Relaxed structures: BeZn3Se4

In BeZn3Se4, every Zn atom was replaced by Mg or Cd. Each began in the structure of BeZn3Se4, and the atoms and the lattice relaxed within its symmetry.

BeZn3Se4 (I-42m), relaxed in PBEsol+D3(BJ) (VASP):
{"group": "I-42m", "cell": {"a": 5.457, "c": 10.883}, "sites": [["Be", "2b", 0, 0, 0.5], ["Se", "8i", 0.2336, 0.2336, 0.6182], ["Zn", "2a", 0, 0, 0], ["Zn", "4d", 0, 0.5, 0.25]]}

BeZn3Se4 (I-42m), relaxed in vdW-DF3-opt2 (Quantum ESPRESSO):
{"group": "I-42m", "cell": {"a": 5.545, "c": 11.055}, "sites": [["Be", "2b", 0, 0, 0.5], ["Se", "8i", 0.2334, 0.2334, 0.6182], ["Zn", "2a", 0, 0, 0], ["Zn", "4d", 0, 0.5, 0.25]]}

BeZn3Se4 (I-42m), relaxed in SCAN0 (VASP):
{"group": "I-42m", "cell": {"a": 5.524, "c": 10.97}, "sites": [["Be", "2b", 0, 0, 0.5], ["Se", "8i", 0.2339, 0.2339, 0.6184], ["Zn", "2a", 0, 0, 0], ["Zn", "4d", 0, 0.5, 0.25]]}

BeMg3Se4 (I-42m), relaxed in PBEsol+D3(BJ) (VASP):
{"group": "I-42m", "cell": {"a": 5.693, "c": 11.258}, "sites": [["Be", "2b", 0, 0, 0.5], ["Mg", "2a", 0, 0, 0], ["Mg", "4d", 0, 0.5, 0.25], ["Se", "8i", 0.2255, 0.2255, 0.6149]]}

BeMg3Se4 (I-42m), relaxed in vdW-DF3-opt2 (Quantum ESPRESSO):
{"group": "I-42m", "cell": {"a": 5.772, "c": 11.431}, "sites": [["Be", "2b", 0, 0, 0.5], ["Mg", "2a", 0, 0, 0], ["Mg", "4d", 0, 0.5, 0.25], ["Se", "8i", 0.2261, 0.2261, 0.6152]]}

BeMg3Se4 (I-42m), relaxed in SCAN0 (VASP):
{"group": "I-42m", "cell": {"a": 5.731, "c": 11.349}, "sites": [["Be", "2b", 0, 0, 0.5], ["Mg", "2a", 0, 0, 0], ["Mg", "4d", 0, 0.5, 0.25], ["Se", "8i", 0.2269, 0.2269, 0.6156]]}

BeCd3Se4 (I-42m), relaxed in PBEsol+D3(BJ) (VASP):
{"group": "I-42m", "cell": {"a": 5.791, "c": 11.474}, "sites": [["Be", "2b", 0, 0, 0.5], ["Cd", "2a", 0, 0, 0], ["Cd", "4d", 0, 0.5, 0.25], ["Se", "8i", 0.2204, 0.2204, 0.6121]]}

BeCd3Se4 (I-42m), relaxed in vdW-DF3-opt2 (Quantum ESPRESSO):
{"group": "I-42m", "cell": {"a": 5.9, "c": 11.686}, "sites": [["Be", "2b", 0, 0, 0.5], ["Cd", "2a", 0, 0, 0], ["Cd", "4d", 0, 0.5, 0.25], ["Se", "8i", 0.22, 0.22, 0.612]]}

BeCd3Se4 (I-42m), relaxed in SCAN0 (VASP):
{"group": "I-42m", "cell": {"a": 5.851, "c": 11.635}, "sites": [["Be", "2b", 0, 0, 0.5], ["Cd", "2a", 0, 0, 0], ["Cd", "4d", 0, 0.5, 0.25], ["Se", "8i", 0.2207, 0.2207, 0.6125]]}

BeCd3Se4 (I-42m), held on the lattice of BeZn3Se4, relaxed in HSE06 (our DFT code):
{"group": "I-42m", "cell": {"a": 5.565, "c": 11.09}, "sites": [["Be", "2b", 0, 0, 0.5], ["Cd", "2a", 0, 0, 0], ["Cd", "4d", 0, 0.5, 0.25], ["Se", "8i", 0.2187, 0.2187, 0.6113]]}

BeCd3Se4 (I-42m), held on the lattice of BeZn3Se4, relaxed in PBEsol (our DFT code):
{"group": "I-42m", "cell": {"a": 5.508, "c": 10.986}, "sites": [["Be", "2b", 0, 0, 0.5], ["Cd", "2a", 0, 0, 0], ["Cd", "4d", 0, 0.5, 0.25], ["Se", "8i", 0.2188, 0.2188, 0.6113]]}

BeCd3Se4 (I-42m), held on the lattice of BeZn3Se4, relaxed in r2SCAN (our DFT code):
{"group": "I-42m", "cell": {"a": 5.542, "c": 11.05}, "sites": [["Be", "2b", 0, 0, 0.5], ["Cd", "2a", 0, 0, 0], ["Cd", "4d", 0, 0.5, 0.25], ["Se", "8i", 0.2188, 0.2188, 0.6114]]}

BeCd3Se4 (I-42m), held on the lattice of BeZn3Se4, relaxed in PBEsol+D3(BJ) (VASP):
{"group": "I-42m", "cell": {"a": 5.457, "c": 10.883}, "sites": [["Be", "2b", 0, 0, 0.5], ["Cd", "2a", 0, 0, 0], ["Cd", "4d", 0, 0.5, 0.25], ["Se", "8i", 0.2181, 0.2181, 0.611]]}

BeCd3Se4 (I-42m), held on the lattice of BeZn3Se4, relaxed in vdW-DF3-opt2 (Quantum ESPRESSO):
{"group": "I-42m", "cell": {"a": 5.545, "c": 11.055}, "sites": [["Be", "2b", 0, 0, 0.5], ["Cd", "2a", 0, 0, 0], ["Cd", "4d", 0, 0.5, 0.25], ["Se", "8i", 0.2181, 0.2181, 0.6111]]}

BeCd3Se4 (I-42m), held on the lattice of BeZn3Se4, relaxed in SCAN0 (VASP):
{"group": "I-42m", "cell": {"a": 5.523, "c": 10.97}, "sites": [["Be", "2b", 0, 0, 0.5], ["Cd", "2a", 0, 0, 0], ["Cd", "4d", 0, 0.5, 0.25], ["Se", "8i", 0.2186, 0.2186, 0.6114]]}
